Relaxed structures: Sn2Ge2C

In Sn2Ge2C, every Sn atom was replaced by Si or Pb. Each began in the structure of Sn2Ge2C, and the atoms and the lattice relaxed within its symmetry.

Sn2Ge2C (Cm), relaxed in vdW-DF-C09 (SIESTA) (doubtful: the result may have an error that comes from the set-up or the analysis):
{"group": "Cm", "cell": {"a": 13.04, "b": 3.942, "c": 9.939, "beta": 118.83}, "sites": [["C", "2a", 0.0707, 0.5, 0.1218], ["C", "2a", 0.3136, 0.5, 0.966], ["Ge", "2a", 0.0127, 0, 0.7929], ["Ge", "2a", 0.0979, 0.5, 0.34], ["Ge", "2a", 0.4274, 0, 0.6299], ["Ge", "2a", 0.4883, 0.5, 0.0278], ["Sn", "2a", 0.2014, 0, 0.5328], ["Sn", "2a", 0.2311, 0, 0.8389], ["Sn", "2a", 0.255, 0.5, 0.1495], ["Sn", "2a", 0.4019, 0, 0.3504]]}

Si2Ge2C (Cm), relaxed in vdW-DF-C09 (SIESTA) (doubtful: the result may have an error that comes from the set-up or the analysis):
{"group": "Cm", "cell": {"a": 11.943, "b": 3.625, "c": 9.016, "beta": 118.69}, "sites": [["C", "2a", 0.0956, 0.5, 0.143], ["C", "2a", 0.3017, 0.5, 0.9632], ["Ge", "2a", 0.0161, 0, 0.7751], ["Ge", "2a", 0.0999, 0.5, 0.3726], ["Ge", "2a", 0.4074, 0, 0.5898], ["Ge", "2a", 0.495, 0.5, 0.0298], ["Si", "2a", 0.2021, 0, 0.5612], ["Si", "2a", 0.2334, 0, 0.8443], ["Si", "2a", 0.2658, 0.5, 0.1566], ["Si", "2a", 0.3831, 0, 0.3144]]}

Pb2Ge2C (Cm), unstable to distortion according to a learned potential, relaxed in r2SCAN (our DFT code) (doubtful: the result may have an error that comes from the set-up or the analysis):
{"group": "Cm", "cell": {"a": 12.006, "b": 3.484, "c": 12.035, "beta": 104.51}, "sites": [["C", "2a", 0.1529, 0, 0.0244], ["C", "2a", 0.4249, 0, 0.9046], ["Ge", "2a", 0.065, 0.5, 0.2907], ["Ge", "2a", 0.4437, 0.5, 0.1823], ["Ge", "2a", 0.4785, 0, 0.7659], ["Ge", "2a", 0.4845, 0.5, 0.9902], ["Pb", "2a", 0.1271, 0.5, 0.53], ["Pb", "2a", 0.2086, 0, 0.8528], ["Pb", "2a", 0.2127, 0.5, 0.1455], ["Pb", "2a", 0.4021, 0.5, 0.5637]]}

Pb2Ge2C (Cm), held on the lattice of Sn2Ge2C, relaxed in PBE (our DFT code) (doubtful: the result may have an error that comes from the set-up or the analysis):
{"group": "Cm", "cell": {"a": 13.086, "b": 3.947, "c": 9.984, "beta": 118.75}, "sites": [["C", "2a", 0.054, 0.5, 0.1104], ["C", "2a", 0.3185, 0.5, 0.9634], ["Ge", "2a", 0.0193, 0, 0.8096], ["Ge", "2a", 0.0927, 0.5, 0.3239], ["Ge", "2a", 0.4385, 0, 0.6565], ["Ge", "2a", 0.4851, 0.5, 0.0293], ["Pb", "2a", 0.2032, 0, 0.5173], ["Pb", "2a", 0.2349, 0, 0.8313], ["Pb", "2a", 0.2458, 0.5, 0.1376], ["Pb", "2a", 0.4079, 0, 0.3707]]}

Pb2Ge2C (Cm), held on the lattice of Sn2Ge2C, relaxed in vdW-DF-C09 (SIESTA) (doubtful: the result may have an error that comes from the set-up or the analysis):
{"group": "Cm", "cell": {"a": 13.039, "b": 3.942, "c": 9.939, "beta": 118.82}, "sites": [["C", "2a", 0.0549, 0.5, 0.1099], ["C", "2a", 0.3177, 0.5, 0.9638], ["Ge", "2a", 0.0186, 0, 0.8084], ["Ge", "2a", 0.0939, 0.5, 0.3257], ["Ge", "2a", 0.438, 0, 0.6535], ["Ge", "2a", 0.4859, 0.5, 0.0301], ["Pb", "2a", 0.2031, 0, 0.5196], ["Pb", "2a", 0.2338, 0, 0.8311], ["Pb", "2a", 0.2468, 0.5, 0.14], ["Pb", "2a", 0.4073, 0, 0.3678]]}
